Relaxed structures: AuAgSn2

The outermost plane of Sn on both faces of a (10-10) film of AuAgSn2 was replaced by Si, Pd or Pb. The film has 8 atoms in its cell. They relaxed, at the in-plane lattice that an earlier step gave it.

A (10-10) film of AuAgSn2, about 7 Å thick, relaxed in LDA (VASP):
8
Lattice="4.2924 0 0 0 5.4863 0 0 0 19.1952" pbc="T T F"
Sn 0 1.458 6.768
Ag 2.146 5.472 7.75
Au 2.146 2.73 7.856
Sn 0 4.125 8.853
Sn 2.146 1.361 10.342
Au 0 2.756 11.339
Ag 0 0.015 11.445
Sn 2.146 4.029 12.427

A (10-10) film of AuAgSn2, about 7 Å thick, with Si for the outermost Sn, relaxed in LDA (VASP):
8
Lattice="4.2924 0 0 0 5.4863 0 0 0 18.695" pbc="T T F"
Ag 2.146 5.031 7.049
Si 0 1.064 7.084
Au 2.146 2.219 7.573
Sn 0 3.858 8.372
Sn 2.146 1.628 10.323
Au 0 3.267 11.122
Ag 0 0.456 11.646
Si 2.146 4.423 11.611

A (10-10) film of AuAgSn2, about 7 Å thick, with Pd for the outermost Sn, relaxed in LDA (VASP):
8
Lattice="4.2924 0 0 0 5.4863 0 0 0 18.695" pbc="T T F"
Ag 2.146 5.314 7.259
Au 2.146 2.409 7.801
Sn 0 3.878 8.13
Pd 0 0.963 8.731
Pd 2.146 4.523 9.964
Sn 2.146 1.608 10.565
Au 0 3.077 10.894
Ag 0 0.173 11.436

A (10-10) film of AuAgSn2, about 7 Å thick, with Pb for the outermost Sn, relaxed in LDA (VASP):
8
Lattice="4.2924 0 0 0 5.4863 0 0 0 18.695" pbc="T T F"
Pb 0 1.443 6.285
Au 2.146 2.726 7.6
Ag 2.146 5.474 7.559
Sn 0 4.086 8.594
Sn 2.146 1.401 10.101
Ag 0 0.012 11.136
Au 0 2.76 11.095
Pb 2.146 4.043 12.41
